Relaxed structures: KLi3PbO4

In KLi3PbO4, a fraction x of the K atoms was replaced by Na. Every composition used one cell of 18 atoms with 2 of these sites, and the atoms and the lattice relaxed.

KLi3PbO4 (P-1), relaxed in r2SCAN:
{"group": "P-1", "cell": {"a": 5.917, "b": 5.934, "c": 6.945, "alpha": 73.07, "beta": 71.9, "gamma": 88.22}, "sites": [["K", "2i", 0.4881, 0.0107, 0.2502], ["Li", "2i", 0.0514, 0.1279, 0.0926], ["Li", "2i", 0.0663, 0.1645, 0.5532], ["Li", "2i", 0.3166, 0.5393, 0.1546], ["O", "2i", 0.0601, 0.7672, 0.1675], ["O", "2i", 0.1189, 0.8281, 0.6344], ["O", "2i", 0.3446, 0.3282, 0.9701], ["O", "2i", 0.3623, 0.3616, 0.4353], ["Pb", "2i", 0.2435, 0.4937, 0.7037]]}

KLi3PbO4 (P-1), relaxed in PBEsol:
{"group": "P-1", "cell": {"a": 5.928, "b": 5.929, "c": 6.94, "alpha": 73.01, "beta": 71.9, "gamma": 88.09}, "sites": [["K", "2i", 0.4886, 0.0106, 0.2514], ["Li", "2i", 0.0515, 0.1284, 0.0927], ["Li", "2i", 0.066, 0.1662, 0.5526], ["Li", "2i", 0.3152, 0.5394, 0.1545], ["O", "2i", 0.0581, 0.7659, 0.1679], ["O", "2i", 0.1196, 0.8289, 0.6339], ["O", "2i", 0.347, 0.3252, 0.9711], ["O", "2i", 0.3636, 0.3606, 0.4345], ["Pb", "2i", 0.2455, 0.4938, 0.7039]]}

KLi3PbO4 (P-1), relaxed in r2SCAN+rVV10:
{"group": "P-1", "cell": {"a": 5.888, "b": 5.913, "c": 6.902, "alpha": 73.21, "beta": 71.78, "gamma": 88.31}, "sites": [["K", "2i", 0.49, 0.0101, 0.2495], ["Li", "2i", 0.0514, 0.1263, 0.0935], ["Li", "2i", 0.0655, 0.1649, 0.553], ["Li", "2i", 0.3171, 0.5395, 0.1546], ["O", "2i", 0.0626, 0.7678, 0.1658], ["O", "2i", 0.1207, 0.8299, 0.6333], ["O", "2i", 0.3441, 0.3272, 0.9716], ["O", "2i", 0.3615, 0.3617, 0.4347], ["Pb", "2i", 0.2427, 0.4943, 0.7047]]}

KNaLi6Pb2O8 (P1), relaxed in PBEsol:
18
Lattice="5.9791 0.0336 -0.0061 0.2248 5.8358 -0.0706 2.166 1.8964 6.1462" pbc="T T T"
O 4.063 4.152 0.145
Li 0.573 0.893 0.575
Li 2.35 3.457 0.928
O 0.867 4.732 0.939
Na 3.371 0.59 1.603
Pb 5.243 3.518 1.738
O 6.085 1.702 2.246
O 3.228 2.865 2.626
Li 6.733 5.716 2.677
Li 1.634 2.034 3.358
O 5.162 4.83 3.433
O 2.303 6.038 3.771
Pb 3.156 4.226 4.311
K 4.87 7.215 4.509
O 7.533 3.034 5.107
Li 6.037 4.317 5.177
Li 7.798 6.884 5.492
O 4.322 3.691 5.991

KNaLi6Pb2O8 (P1), relaxed in r2SCAN+rVV10:
18
Lattice="5.9483 0.0249 0.0079 0.215 5.8109 -0.0901 2.1666 1.8636 6.1006" pbc="T T T"
O 4.041 4.137 0.144
Li 0.578 0.87 0.574
Li 2.346 3.441 0.92
O 0.872 4.704 0.896
Na 3.372 0.582 1.587
Pb 5.224 3.479 1.713
O 6.043 1.669 2.242
O 3.202 2.839 2.606
Li 6.7 5.671 2.648
Li 1.626 2.004 3.33
O 5.15 4.779 3.404
O 2.296 5.995 3.719
Pb 3.139 4.195 4.283
K 4.833 7.164 4.471
O 7.488 2.995 5.096
Li 6.004 4.276 5.137
Li 7.752 6.839 5.441
O 4.302 3.655 5.953

NaLi3PbO4 (P-1), relaxed in PBEsol (doubtful: a reported test of magnetic order or of stability may not show what is said of it):
{"group": "P-1", "cell": {"a": 5.567, "b": 6.264, "c": 6.372, "alpha": 66.26, "beta": 78.91, "gamma": 85.29}, "sites": [["Li", "2i", 0.0997, 0.0931, 0.0907], ["Li", "2i", 0.1841, 0.0722, 0.5652], ["Li", "2i", 0.4721, 0.6848, 0.8276], ["Na", "2i", 0.0088, 0.546, 0.7235], ["O", "2i", 0.1681, 0.887, 0.3955], ["O", "2i", 0.2761, 0.9364, 0.8917], ["O", "2i", 0.2846, 0.3823, 0.9643], ["O", "2i", 0.334, 0.375, 0.4425], ["Pb", "2i", 0.4767, 0.748, 0.2567]]}
